Relaxed structures: V3C

Films of V3C were cut with (010) or (110) faces. Each has the bulk's composition, and bare surfaces. The in-plane lattice was held at the bulk's, and all atoms relaxed.

The (010) surface of V3C (Cmcm), 12.6 Å film, relaxed in r2SCAN:
24
Lattice="6.7985 0 0 0 2.9782 0 0 0 24.8109" pbc="T T F"
V 1.7 0 6.664
V 3.711 1.489 7.295
V 6.486 1.489 7.295
C 5.099 0 8.15
C 1.7 1.489 8.227
V 0.372 0 9.004
V 3.028 0 9.004
V 5.099 1.489 9.892
V 1.7 1.489 10.684
V 3.785 0 11.561
V 6.413 0 11.561
C 5.099 1.489 12.338
C 1.7 0 12.473
V 0.386 1.489 13.25
V 3.013 1.489 13.25
V 5.099 0 14.127
V 1.7 0 14.919
V 3.771 1.489 15.807
V 6.427 1.489 15.807
C 5.099 0 16.584
C 1.7 1.489 16.661
V 0.312 0 17.516
V 3.087 0 17.516
V 5.099 1.489 18.147

The (010) surface of V3C (Cmcm), 12.6 Å film, relaxed in PBEsol:
24
Lattice="6.7665 0 0 0 2.9572 0 0 0 24.8109" pbc="T T F"
V 1.692 0 6.704
V 3.714 1.479 7.328
V 6.436 1.479 7.328
C 5.075 0 8.218
C 1.692 1.479 8.239
V 0.375 0 9.033
V 3.008 0 9.033
V 5.075 1.479 9.898
V 1.692 1.479 10.7
V 3.766 0 11.566
V 6.383 0 11.566
C 5.075 1.479 12.343
C 1.692 0 12.468
V 0.383 1.479 13.245
V 3 1.479 13.245
V 5.075 0 14.111
V 1.692 0 14.912
V 3.758 1.479 15.778
V 6.391 1.479 15.778
C 5.075 0 16.572
C 1.692 1.479 16.593
V 0.331 0 17.483
V 3.053 0 17.483
V 5.075 1.479 18.107

The (010) surface of V3C (Cmcm), 12.6 Å film, relaxed in r2SCAN+rVV10:
24
Lattice="6.7877 0 0 0 2.973 0 0 0 24.8109" pbc="T T F"
V 1.697 0 6.672
V 3.709 1.487 7.302
V 6.473 1.487 7.302
C 5.091 0 8.163
C 1.697 1.487 8.237
V 0.37 0 9.013
V 3.023 0 9.013
V 5.091 1.487 9.897
V 1.697 1.487 10.687
V 3.779 0 11.561
V 6.403 0 11.561
C 5.091 1.487 12.339
C 1.697 0 12.472
V 0.385 1.487 13.249
V 3.009 1.487 13.249
V 5.091 0 14.123
V 1.697 0 14.913
V 3.764 1.487 15.798
V 6.417 1.487 15.798
C 5.091 0 16.574
C 1.697 1.487 16.648
V 0.315 0 17.509
V 3.079 0 17.509
V 5.091 1.487 18.139

The (110) surface of V3C (Cmcm), 8.4 Å film, relaxed in r2SCAN:
24
Lattice="6.7985 0 0 0 4.4891 0 0 0 20.5316" pbc="T T F"
V 3.689 3.529 6.518
V 6.509 3.529 6.518
C 1.7 2.995 6.878
V 5.099 1.355 7.394
V 1.7 0.595 7.625
C 5.099 3.481 8.086
V 0.397 2.671 8.482
V 3.003 2.671 8.482
V 3.789 0.272 9.257
V 6.409 0.272 9.257
C 1.7 3.95 9.603
V 5.099 2.362 10.12
V 1.7 1.593 10.411
C 5.099 0.005 10.929
V 0.389 3.683 11.275
V 3.01 3.683 11.275
V 3.796 1.284 12.05
V 6.402 1.284 12.05
C 1.7 0.474 12.445
V 5.099 3.36 12.906
V 1.7 2.6 13.137
C 5.099 0.96 13.654
V 0.29 0.426 14.013
V 3.11 0.426 14.013

The (110) surface of V3C (Cmcm), 8.4 Å film, relaxed in PBEsol:
24
Lattice="6.7665 0 0 0 4.4547 0 0 0 20.5316" pbc="T T F"
V 3.677 3.503 6.545
V 6.472 3.503 6.545
C 1.692 2.961 6.911
V 5.075 1.345 7.417
V 1.692 0.593 7.641
C 5.075 3.443 8.11
V 0.397 2.647 8.502
V 2.986 2.647 8.502
V 3.773 0.27 9.263
V 6.377 0.27 9.263
C 1.692 3.929 9.603
V 5.075 2.357 10.117
V 1.692 1.568 10.414
C 5.075 4.451 10.929
V 0.39 3.654 11.268
V 2.993 3.654 11.268
V 3.78 1.278 12.03
V 6.37 1.278 12.03
C 1.692 0.482 12.422
V 5.075 3.331 12.891
V 1.692 2.579 13.115
C 5.075 0.963 13.62
V 0.294 0.422 13.987
V 3.089 0.422 13.987

The (110) surface of V3C (Cmcm), 8.4 Å film, relaxed in r2SCAN+rVV10:
24
Lattice="6.7877 0 0 0 4.4789 0 0 0 20.5316" pbc="T T F"
V 3.682 3.521 6.521
V 6.5 3.521 6.521
C 1.697 2.981 6.883
V 5.091 1.35 7.397
V 1.697 0.596 7.623
C 5.091 3.473 8.09
V 0.395 2.663 8.486
V 2.999 2.663 8.486
V 3.782 0.272 9.259
V 6.399 0.272 9.259
C 1.697 3.94 9.603
V 5.091 2.357 10.121
V 1.697 1.588 10.411
C 5.091 0.006 10.929
V 0.389 3.674 11.273
V 3.005 3.674 11.273
V 3.789 1.283 12.046
V 6.393 1.283 12.046
C 1.697 0.473 12.441
V 5.091 3.349 12.908
V 1.697 2.596 13.135
C 5.091 0.965 13.649
V 0.288 0.425 14.01
V 3.106 0.425 14.01
